Relaxed structures: ThTlAuSe3

In ThTlAuSe3, a fraction x of the Se atoms was replaced by S. Every composition used one cell of 12 atoms with 6 of these sites, and the atoms and the lattice relaxed.

ThTlAuSe3 (Cmcm), relaxed in PBEsol (VASP):
{"group": "Cmcm", "cell": {"a": 4.183, "b": 14.286, "c": 10.736}, "sites": [["Au", "4c", 0, 0.4639, 0.25], ["Se", "4c", 0, 0.0794, 0.25], ["Se", "8f", 0, 0.3624, 0.0504], ["Th", "4a", 0, 0, 0], ["Tl", "4c", 0, 0.2431, 0.75]]}
